Relaxed structures: LaCu2BiO2Se2

In LaCu2BiO2Se2, one Se atom in 8 (site 2 of 2) was replaced by As or I. All runs used one cell of 32 atoms, in which the atoms and the lattice relaxed.

LaCu2BiO2Se2 (P4mm), relaxed in r2SCAN+rVV10:
{"group": "P4mm", "cell": {"a": 3.979, "c": 8.814}, "sites": [["Bi", "1b", 0.5, 0.5, 0.2792], ["Cu", "2c", 0, 0.5, 0.6458], ["La", "1a", 0, 0, 0.9968], ["O", "2c", 0, 0.5, 0.1479], ["Se", "1a", 0, 0, 0.4801], ["Se", "1b", 0.5, 0.5, 0.8202]]}

As substituting for Se (site 2 of 2) in LaCu2BiO2Se2 (P4mm), 1 in 8, spin-polarized, relaxed in r2SCAN:
{"group": "I4mm", "cell": {"a": 7.986, "c": 17.872}, "sites": [["As", "2a", 0, 0, 0.3395], ["Bi", "2a", 0, 0, 0.1132], ["Bi", "2a", 0, 0, 0.6138], ["Bi", "4b", 0, 0.5, 0.1123], ["Cu", "8d", 0, 0.2377, 0.423], ["Cu", "8d", 0, 0.2483, 0.9277], ["La", "8c", 0.249, 0.249, 0.252], ["O", "8d", 0, 0.2502, 0.6769], ["O", "8d", 0, 0.2517, 0.1764], ["Se", "2a", 0, 0, 0.8396], ["Se", "4b", 0, 0.5, 0.3433], ["Se", "8c", 0.2499, 0.2499, 0.0078]]}

As substituting for Se (site 2 of 2) in LaCu2BiO2Se2 (P4mm), 1 in 8, spin-polarized, relaxed in PBEsol:
{"group": "I4mm", "cell": {"a": 7.927, "c": 17.531}, "sites": [["As", "2a", 0, 0, 0.3394], ["Bi", "2a", 0, 0, 0.1113], ["Bi", "2a", 0, 0, 0.6117], ["Bi", "4b", 0, 0.5, 0.1104], ["Cu", "8d", 0, 0.2404, 0.4231], ["Cu", "8d", 0, 0.2484, 0.9267], ["La", "8c", 0.2491, 0.2491, 0.2528], ["O", "8d", 0, 0.2501, 0.6773], ["O", "8d", 0, 0.2519, 0.1771], ["Se", "2a", 0, 0, 0.8395], ["Se", "4b", 0, 0.5, 0.3431], ["Se", "8c", 0.2496, 0.2496, 0.009]]}

As substituting for Se (site 2 of 2) in LaCu2BiO2Se2 (P4mm), 1 in 8, spin-polarized, relaxed in r2SCAN+rVV10:
{"group": "I4mm", "cell": {"a": 7.957, "c": 17.7}, "sites": [["As", "2a", 0, 0, 0.3393], ["Bi", "2a", 0, 0, 0.1123], ["Bi", "2a", 0, 0, 0.6127], ["Bi", "4b", 0, 0.5, 0.1113], ["Cu", "8d", 0, 0.2384, 0.4233], ["Cu", "8d", 0, 0.2483, 0.9277], ["La", "8c", 0.2491, 0.2491, 0.2523], ["O", "8d", 0, 0.2503, 0.6766], ["O", "8d", 0, 0.2518, 0.1762], ["Se", "2a", 0, 0, 0.8396], ["Se", "4b", 0, 0.5, 0.3432], ["Se", "8c", 0.2499, 0.2499, 0.0088]]}

I substituting for Se (site 2 of 2) in LaCu2BiO2Se2 (P4mm), 1 in 8, relaxed in r2SCAN:
{"group": "I4mm", "cell": {"a": 8.174, "c": 17.828}, "sites": [["Bi", "2a", 0, 0, 0.109], ["Bi", "2a", 0, 0, 0.6082], ["Bi", "4b", 0, 0.5, 0.1122], ["Cu", "8d", 0, 0.2286, 0.9269], ["Cu", "8d", 0, 0.3453, 0.449], ["I", "2a", 0, 0, 0.349], ["La", "8c", 0.2484, 0.2484, 0.7436], ["O", "8d", 0, 0.2443, 0.6721], ["O", "8d", 0, 0.2464, 0.1742], ["Se", "2a", 0, 0, 0.8341], ["Se", "4b", 0, 0.5, 0.3296], ["Se", "8c", 0.2482, 0.2482, 0.0064]]}

I substituting for Se (site 2 of 2) in LaCu2BiO2Se2 (P4mm), 1 in 8, relaxed in PBEsol:
{"group": "I4mm", "cell": {"a": 8.111, "c": 17.433}, "sites": [["Bi", "2a", 0, 0, 0.1063], ["Bi", "2a", 0, 0, 0.6063], ["Bi", "4b", 0, 0.5, 0.1108], ["Cu", "8d", 0, 0.2303, 0.9245], ["Cu", "8d", 0, 0.3421, 0.448], ["I", "2a", 0, 0, 0.3536], ["La", "8c", 0.2488, 0.2488, 0.7451], ["O", "8d", 0, 0.2447, 0.6729], ["O", "8d", 0, 0.2465, 0.1752], ["Se", "2a", 0, 0, 0.8329], ["Se", "4b", 0, 0.5, 0.3292], ["Se", "8c", 0.2473, 0.2473, 0.0077]]}

I substituting for Se (site 2 of 2) in LaCu2BiO2Se2 (P4mm), 1 in 8, relaxed in r2SCAN+rVV10:
{"group": "I4mm", "cell": {"a": 8.146, "c": 17.61}, "sites": [["Bi", "2a", 0, 0, 0.1078], ["Bi", "2a", 0, 0, 0.6071], ["Bi", "4b", 0, 0.5, 0.1116], ["Cu", "8d", 0, 0.2294, 0.9262], ["Cu", "8d", 0, 0.3441, 0.4489], ["I", "2a", 0, 0, 0.3511], ["La", "8c", 0.2484, 0.2484, 0.7444], ["O", "8d", 0, 0.2442, 0.6719], ["O", "8d", 0, 0.2463, 0.1743], ["Se", "2a", 0, 0, 0.8335], ["Se", "4b", 0, 0.5, 0.3293], ["Se", "8c", 0.2479, 0.2479, 0.0073]]}
